Relaxed structures: Sc2GeTe

Superlattices of Sc2GeTe and Ga2GeTe were built with (10-10) interfaces. Each has n planes of Sc and then n of Ga, and n was varied. Indices refer to the conventional cell of the ordered crystal (R-3m). Each stands free: its atoms and lattice relaxed, so the two kinds of layer share one in-plane lattice. The two pure crystals are given unstrained, in the same structure.

Sc2GeTe (R-3m), relaxed in PBEsol (VASP):
{"group": "R-3m", "cell": {"a": 3.96, "c": 19.859}, "sites": [["Ge", "3a", 0, 0, 0], ["Sc", "6c", 0, 0, 0.2602], ["Te", "3b", 0, 0, 0.5]]}

ScGaGeTe (P2/m), 1 + 1 superlattice, unstable to distortion according to a learned potential, relaxed in PBEsol (VASP):
{"group": "P2/m", "cell": {"a": 7.081, "b": 3.89, "c": 7.144, "beta": 113.41}, "sites": [["Ga", "2m", 0.1829, 0, 0.7567], ["Ge", "1a", 0, 0, 0], ["Ge", "1f", 0, 0.5, 0.5], ["Sc", "2n", 0.2316, 0.5, 0.2463], ["Te", "1e", 0.5, 0.5, 0], ["Te", "1g", 0.5, 0, 0.5]]}

ScGaGeTe (P21/m), 2 + 2 superlattice, unstable to distortion according to a learned potential, relaxed in PBEsol (VASP):
{"group": "P2_1/m", "cell": {"a": 8.323, "b": 3.992, "c": 11.041, "beta": 91.37}, "sites": [["Ga", "2e", 0.2824, 0.75, 0.3114], ["Ga", "2e", 0.4808, 0.75, 0.8591], ["Ge", "2e", 0.1281, 0.25, 0.3823], ["Ge", "2e", 0.3466, 0.75, 0.0809], ["Sc", "2e", 0.1118, 0.25, 0.628], ["Sc", "2e", 0.1163, 0.25, 0.1341], ["Te", "2e", 0.1362, 0.25, 0.8809], ["Te", "2e", 0.3664, 0.75, 0.6291]]}

Ga2GeTe (R-3m), relaxed in PBEsol (VASP):
{"group": "R-3m", "cell": {"a": 3.922, "c": 19.323}, "sites": [["Ga", "6c", 0, 0, 0.2606], ["Ge", "3a", 0, 0, 0], ["Te", "3b", 0, 0, 0.5]]}
